Crystal record: YInH6O6 (P-6)

This crystal was built from YH3O3 (P63/m) by replacing 50% of the Y by In in an ordered pattern.

How was it computed?
The geometry is from PBEsol (VASP, 520 eV cutoff) under symmetry constraints. Single-point runs followed with the hybrid B3LYP (VASP) and r2SCAN (GPAW). Values from the machine-learned potential SevenNet-l3i5+D3(BJ) follow a separate relaxation.

Computing times, on virtual CPUs of a shared server
Method | k-points | One run
PBEsol (VASP) | 5×5×8 | not given
r2SCAN (GPAW) | 5×5×8 | 4 min on 4 CPUs
B3LYP (VASP) | 3×3×4 | not given
SevenNet-l3i5+D3(BJ) | n/a | 1.1 s on 1 CPU
One run is the wall time to compute the 14-atom cell from scratch, at fixed geometry with those k-points, plus any analysis of its bands, orbitals and charges, which differs between methods.

Where are the atoms?
data_YInH6O6
_symmetry_space_group_name_H-M 'P-6'
_symmetry_Int_Tables_number 174
_cell_length_a 6.412
_cell_length_b 6.412
_cell_length_c 3.293
_cell_angle_alpha 90
_cell_angle_beta 90
_cell_angle_gamma 120
loop_
_atom_site_label
_atom_site_fract_x
_atom_site_fract_y
_atom_site_fract_z
H1 0.2814 0.1145 0
H2 0.1674 0.305 0.5
O1 0.1005 0.4138 0.5
O2 0.3898 0.2894 0
In1 0.3333 0.6667 0
Y1 0.6667 0.3333 0.5

What is known of its stability?
At 0 K, PBEsol finds almost no stiffness against one strain.

What does the calculation predict?
Band gap (eV): PBEsol gives 2.95, B3LYP gives 5.08, r2SCAN gives 3.70
Formation energy (eV/atom): PBEsol gives −1.622, SevenNet-l3i5+D3(BJ) gives −1.562
Volume per atom (Å³): PBEsol gives 8.37, SevenNet-l3i5+D3(BJ) gives 8.63
Mean static permittivity: PBEsol gives 13.5
Bulk modulus (GPa): SevenNet-l3i5+D3(BJ) gives 60
Harmonic-mean electron mass (m_e): PBEsol gives 0.371

In PBEsol the gap is direct; the valence edge is mainly O p; the conduction edge is mainly In s and O s.